Relaxed structures: Ti3NiSi4

The amount of As in Ti3NiSi4 was varied, by putting it in place of one Si atom (next to 2 Ni, 3 Si and 4 Ti) in cells of 32, 16 and 8 atoms. In each cell the atoms and the lattice relaxed.

Ti3NiSi4 (Pm), relaxed in PBE (VASP):
{"group": "Pm", "cell": {"a": 4.967, "b": 3.831, "c": 6.109, "beta": 101.68}, "sites": [["Ni", "1b", 0.0403, 0.5, 0.8959], ["Si", "1a", 0.2242, 0, 0.5524], ["Si", "1a", 0.2842, 0, 0.9964], ["Si", "1b", 0.5731, 0.5, 0.9226], ["Si", "1b", 0.9173, 0.5, 0.4716], ["Ti", "1a", 0.7344, 0, 0.6815], ["Ti", "1a", 0.8359, 0, 0.1758], ["Ti", "1b", 0.3907, 0.5, 0.3038]]}

As substituting for Si (next to 2 Ni, 3 Si and 4 Ti) in Ti3NiSi4 (Pm), 6.25% As, relaxed in PBE (VASP):
32
Lattice="0 8.0535 0 4.179 -4.0268 -5.1636 -5.7937 0 -6.3476" pbc="T T T"
Ni -1.339 -2.018 -10.957
Ni -1.339 2.018 -10.957
Ti -2.55 0 -9.773
Ti -2.529 4.027 -9.793
Si -0.084 0 -8.86
Si -0.035 4.027 -8.809
Si -1.516 -2.008 -8.509
Si -1.516 2.008 -8.509
Ti -4.058 2.061 -7.978
Ti -4.058 5.993 -7.978
Ti 0.933 -1.881 -7.349
Ti 0.933 1.881 -7.349
Ti -1.829 0 -6.874
Ti -1.888 4.027 -6.907
Ti 3.162 0 -6.268
Ti 3.095 4.027 -6.257
Si -4.439 0 -6.21
Si -4.45 4.027 -6.184
As 0.448 4.027 -5.753
Si 0.546 0 -5.513
Si -2.993 2.006 -5.39
Si -2.993 6.047 -5.39
Ni -0.646 1.976 -5.219
Ni -0.646 6.078 -5.219
Si 2.099 -1.981 -4.732
Si 2.099 1.981 -4.732
Ti -1.765 4.027 -4.055
Ti -1.747 0 -4.029
Si 0.738 4.027 -3.113
Si 0.746 0 -3.02
Si -0.721 2.024 -2.757
Si -0.721 6.03 -2.757

As substituting for Si (next to 2 Ni, 3 Si and 4 Ti) in Ti3NiSi4 (Pm), 12.5% As, relaxed in PBE (VASP):
16
Lattice="-5.0394 3.8506 -0.5235 5.0394 3.8506 0.5235 4.3359 0 -5.4599" pbc="T T T"
Si 0.664 3.851 -5.639
Si 2.241 1.893 -5.051
Si 2.241 5.808 -5.051
Ni 4.74 2.121 -4.714
Ni 4.74 5.58 -4.714
Ti -1.712 3.851 -4.166
Ti 3.089 3.851 -3.504
Si 0.702 3.851 -3.105
Si 5.697 3.851 -3.08
Si 4.289 1.963 -2.264
Si 4.289 5.739 -2.264
Ti 1.754 1.589 -1.687
Ti 1.754 6.112 -1.687
Ti -1.07 3.851 -1.037
As 1.481 3.851 -0.627
Ti 4.124 3.851 -0.551

As substituting for Si (next to 2 Ni, 3 Si and 4 Ti) in Ti3NiSi4 (Pm), 25% As, relaxed in PBE (VASP):
8
Lattice="0 -4.1347 0 -5.0396 0 -0.7124 -0.9587 0 -5.7193" pbc="T T T"
Ni -5.792 -2.067 -5.877
Si -3.047 -2.067 -5.198
Ti -1.802 0 -3.992
Si -4.332 0 -3.788
Si -0.774 -2.067 -2.736
Ti -3.352 -2.067 -2.349
Ti -1.124 0 -1.138
As -3.768 0 -0.649
